Crystal record: LaNiO6Br (P312)

LaNiO6Br was derived from LaNiO6I (P312) by replacing I by Br. Relaxed with PBEsol (VASP) in place of PBEsol (our DFT code), this cell has a mean distance from the I site to its 6 nearest neighbours of 1.99 Å in place of 1.84 Å, so its geometry is uncertain.

Our DFT code relaxed the cell in HSE06, with our DFT code's soft PAW datasets, plane waves to 420 eV, Gaussian smearing of 0.02 eV, and energies, forces and stresses corrected to twice the k-points along each axis by r2SCAN's change. A copy was also relaxed with r2SCAN (our DFT code).

Computing times, on virtual CPUs of a shared Intel Xeon server
Method | k-points | One run
HSE06 (our DFT code) | 3×3×3 | 88 s on 1 CPU
r2SCAN (our DFT code) | 5×5×5 | 79 s on 1 CPU
r2SCAN+rVV10 (our DFT code) | 5×5×5 | 38 s on 1 CPU
mBEEF (VASP) | 5×5×5 | not given
HISS (our DFT code) | 3×3×3 | 1.9 min on 1 CPU
PBEsol+DMFT (w2dynamics) | 10×10×8 | not given
One run is the wall time to compute the 9-atom cell from scratch, at fixed geometry with those k-points, plus any analysis of its bands, orbitals and charges, which differs between methods. Semilocal runs correct the energies, forces and stresses of HSE06 (our DFT code) and HISS (our DFT code) for a coarse k-mesh, and a single run's time leaves them out. DMFT's k-points and times are for primitive cells, which can have fewer atoms, and one run covers its bands and all the iterations of its loop.

The formation energy's elemental references include the Br2 molecule. The HSE06 k-mesh is coarse, which can put its gap about 0.05 eV off. Bulk LaNiO6Br was computed with parallel spins. At its relaxed geometry under PBEsol, the lower of two antiparallel starts ends about 25 meV per magnetic atom lower, so the moment, gap and stability given are not the ground state's.

The crystal is trigonal (P312). Its primitive cell in extended XYZ format, in Å:
9
Lattice="5.0686 0 0 -2.5343 4.3895 0 0 0 5.0842" pbc="T T T"
O 1.884 0.17 3.563
O 3.979 1.546 3.563
O 1.74 2.673 3.563
O 3.329 2.673 1.522
O 3.185 0.17 1.522
O 1.089 1.546 1.522
Ni 0 2.926 2.542
Br 2.534 1.463 2.542
La 0 0 0

At 0 K, PBEsol in our DFT code finds no imaginary vibration at the zone centre, though PBEsol in the program VASP finds it unstable in this magnetic order.

Property | Method and value
Band gap (eV) | HSE06 gives 3.01, r2SCAN gives 0.96
Formation energy (eV/atom) | HSE06 gives −1.097, r2SCAN gives −1.143
Spin moment per atom (μB) | HSE06 gives 0.22, r2SCAN gives 0.22
Volume per atom (Å³) | HSE06 gives 12.57, r2SCAN gives 12.66

In VASP, PBEsol converged to another spin state. The hybrid HISS in our DFT code disagrees on the band gap, giving 4.27 eV. Local-orbital BLYP in the program SIESTA disagrees on the spin moment per atom, giving 0.00 μB. Dynamical mean-field theory (PBEsol+DMFT in w2dynamics; U = 8.9 eV and J = 0.93 eV on Ni d; a static U of 3 eV on Br p and 8 eV on O p; no 4f states) describes the paramagnet at 600 K. Such results depend on U and J, and a gap is typically 0.6 eV off. The paramagnet is an insulator, whose states are 49% Ni d just below the gap and 2% just above. It has a gap of about 2.4 eV and unscreened d moments of up to 1.8 μB.